Monoclinic Nb2CoNiSi4 from first principles

Nb2CoNiSi4 was modelled from Ti2CoNiSi4 (Pm; itself made from NiSi by substitution) by replacing Ti by Nb.

Method
The geometry is from r2SCAN (our DFT code, 500 eV cutoff) under symmetry constraints. Values from the hybrid HSE06 (our DFT code) and PBEsol (our DFT code) follow a separate relaxation.

Computing times, on virtual CPUs of a shared AMD EPYC server
Method | k-points | One run
r2SCAN (our DFT code) | 7×11×9 | 2.9 min on 1 CPU
r2SCAN (VASP) | 7×11×9 | not given
PBEsol (our DFT code) | 7×11×9 | 1.7 min on 1 CPU
HSE06 (our DFT code) | 6×9×7 | 2.1 min on 6 CPUs
One run is the wall time to compute the 8-atom cell from scratch, at fixed geometry with those k-points, plus any analysis of its bands, orbitals and charges, which differs between methods.

The properties listed below are for a state with no moment on Co or Ni. HSE06 tends to make a metal's bands too wide and its moments too large, so a GGA is often nearer to measurement. The density of states is a broadened average over interpolated bands, and can be 20% or more from the value at the Fermi level itself.

Structure
The crystal is monoclinic (Pm). Its primitive cell in POSCAR format:
Nb2CoNiSi4
1.0
5.9219 0 -1.1507
0 3.7933 0
-1.0488 0 4.8526
Si Nb Co Ni
4 2 1 1
Direct
0.8575 0.5 0.7117
0.1438 0 0.2885
0.2545 0.5 0.6483
0.7471 0 0.3603
0.5829 0 0.789
0.4179 0.5 0.2165
0.0953 0 0.7838
0.901 0.5 0.2021

Properties
Formation energy (eV/atom): r2SCAN gives −0.454, HSE06 gives −0.463, PBEsol gives −0.569
Volume per atom (Å³): r2SCAN gives 13.05, HSE06 gives 12.95, PBEsol gives 12.94
Density of states at E_F (states/eV per atom): r2SCAN gives 0.40, HSE06 gives 0.31, PBEsol gives 0.42

It has no band gap in r2SCAN. It has none in HSE06 either. The machine-learned potential SevenNet-l3i5 has no result, as it relaxes the crystal to another structure.